Ag2LiSbTe4 (I-42m)

This crystal was derived from Ag2CuSbTe4 (I-42m) by replacing Cu by Li.

How was it computed?
VASP relaxed the cell in r2SCAN, with PBE PAW potentials (Li_sv, Ag, Sb, Te), a 520 eV cutoff, Gaussian smearing of 0.1 eV. That geometry also served for the hybrid HSE06 (VASP). A copy was also relaxed with PBEsol (VASP) and the machine-learned potential MACE-MPA-0.

Computing times, on virtual CPUs of a shared Intel Xeon server
Method | k-points | One run
r2SCAN (VASP) | 8×8×8 | not given
r2SCAN (GPAW) | 8×8×8 | 8.7 min on 8 CPUs
PBEsol (VASP) | 8×8×8 | not given
HSE03 (VASP) | 4×4×4 | not given
HSE06 (VASP) | 8×8×8 | not given
MACE-MPA-0 | n/a | under 1 s on 1 CPU
One run is the wall time to compute the 8-atom cell from scratch, at fixed geometry with those k-points, plus any analysis of its bands, orbitals and charges, which differs between methods. HSE06 (VASP) takes its exact exchange from every second k-point along each axis.

Spin-orbit coupling is left out of the properties listed below, though the crystal holds Sb and Te.

Where are the atoms?
The crystal is tetragonal (I-42m). Its primitive cell in fractional coordinates:
a, b, c = 7.787, 7.787, 7.787 Å; α, β, γ = 130.57°, 130.57°, 72.49°
Li 0 0 0
Ag 0.25 0.75 0.5
Ag 0.75 0.25 0.5
Sb 0.5 0.5 0
Te 0.8733 0.3825 0
Te 0.6175 0.6175 0.4907
Te 0.3825 0.8733 0
Te 0.1267 0.1267 0.5093

Li has 4 Te at 2.84 Å; Ag has 4 Te at 2.77 Å; Sb has 4 Te at 2.77 Å.

What does the calculation predict?
Property | r2SCAN | HSE06 | PBEsol | MACE-MPA-0
Band gap (eV) | 0.21 | 0.67 | 0.00 | n/a
Formation energy (eV/atom) | −0.251 | n/a | −0.133 | −0.219
Volume per atom (Å³) | 33.28 | n/a | 32.15 | 33.97
Bulk modulus (GPa) | n/a | n/a | n/a | 26

The r2SCAN gap is so narrow that the bands may be crossed or inverted.

What is known of its stability?
At 0 K, MACE-MPA-0 finds no imaginary vibration in a supercell of 64 atoms.